Relaxed structures: InGa3As2Sb2

The amount of Sn in strained InGa3As2Sb2 was varied, by putting it in place of one As atom (next to 4 Ga) in cells of 32 and 16 atoms. In each cell the atoms and the lattice normal to the strained plane relaxed.

Sn substituting for As (next to 4 Ga) in InGa3As2Sb2 (P3m1), under +1.6% of biaxial strain in the (0001) plane, 12.5% Sn, relaxed in PBE:
{"group": "P3m1", "cell": {"a": 8.719, "c": 14.266}, "sites": [["As", "1a", 0, 0, 0.9476], ["As", "3d", 0.0022, 0.5011, 0.9495], ["As", "3d", 0.5019, 0.0037, 0.4337], ["Ga", "1a", 0, 0, 0.2489], ["Ga", "1b", "1/3", "2/3", 0.0029], ["Ga", "1b", "1/3", "2/3", 0.4821], ["Ga", "3d", 0.3348, 0.1674, 0.9988], ["Ga", "3d", 0.3408, 0.1704, 0.4853], ["Ga", "3d", 0.501, 0.0021, 0.2569], ["In", "1a", 0, 0, 0.759], ["In", "3d", 0.0034, 0.5017, 0.7634], ["Sb", "1b", "1/3", "2/3", 0.1935], ["Sb", "1b", "1/3", "2/3", 0.6733], ["Sb", "3d", 0.3348, 0.1674, 0.1878], ["Sb", "3d", 0.3396, 0.1698, 0.6753], ["Sn", "1a", 0, 0, 0.4327]]}

Sn substituting for As (next to 4 Ga) in InGa3As2Sb2 (P3m1), under +1.6% of biaxial strain in the (0001) plane, 12.5% Sn, relaxed in r2SCAN:
{"group": "P3m1", "cell": {"a": 8.719, "c": 14.012}, "sites": [["As", "1a", 0, 0, 0.9475], ["As", "3d", 0.002, 0.501, 0.9494], ["As", "3d", 0.5019, 0.0037, 0.4344], ["Ga", "1a", 0, 0, 0.2481], ["Ga", "1b", "1/3", "2/3", 0.0022], ["Ga", "1b", "1/3", "2/3", 0.4832], ["Ga", "3d", 0.3349, 0.1675, 0.9982], ["Ga", "3d", 0.3406, 0.1703, 0.4855], ["Ga", "3d", 0.5009, 0.0018, 0.2566], ["In", "1a", 0, 0, 0.7578], ["In", "3d", 0.0027, 0.5013, 0.7618], ["Sb", "1b", "1/3", "2/3", 0.1938], ["Sb", "1b", "1/3", "2/3", 0.6747], ["Sb", "3d", 0.3348, 0.1674, 0.1883], ["Sb", "3d", 0.3389, 0.1694, 0.6762], ["Sn", "1a", 0, 0, 0.4334]]}
